Relaxed structures: TiPtS4

In TiPtS4, every Ti atom was replaced by V, Mn or Mo. Each began in the structure of TiPtS4, and the atoms and the lattice relaxed within its symmetry.

MnPtS4 (P2/m), held on the lattice of TiPtS4, spin-polarized, relaxed in rev-vdW-DF2 (VASP):
{"group": "P2/m", "cell": {"a": 5.593, "b": 3.496, "c": 5.806, "beta": 91.68}, "sites": [["Mn", "1h", 0.5, 0.5, 0.5], ["Pt", "1d", 0.5, 0, 0], ["S", "2m", 0.2659, 0, 0.3386], ["S", "2n", 0.2658, 0.5, 0.8246]]}
